Relaxed structures: MnS

Hydrostatic pressure was applied to MnS. The atoms and the lattice relaxed at each pressure.

MnS (P63/mmc), at 5 GPa, spin-polarized, relaxed in PBE (VASP):
{"group": "P6_3/mmc", "cell": {"a": 3.394, "c": 5.802}, "sites": [["Mn", "2a", 0, 0, 0], ["S", "2c", "1/3", "2/3", 0.25]]}

MnS (P63/mmc), at 10 GPa, spin-polarized, relaxed in PBE (VASP):
{"group": "P6_3/mmc", "cell": {"a": 3.251, "c": 5.639}, "sites": [["Mn", "2a", 0, 0, 0], ["S", "2c", "1/3", "2/3", 0.25]]}

MnS (P63/mmc), at 15 GPa, spin-polarized, relaxed in PBE (VASP):
{"group": "P6_3/mmc", "cell": {"a": 3.192, "c": 5.55}, "sites": [["Mn", "2a", 0, 0, 0], ["S", "2c", "1/3", "2/3", 0.25]]}

MnS (P63/mmc), at 20 GPa, spin-polarized, relaxed in PBE (VASP):
{"group": "P6_3/mmc", "cell": {"a": 3.155, "c": 5.497}, "sites": [["Mn", "2a", 0, 0, 0], ["S", "2c", "1/3", "2/3", 0.25]]}
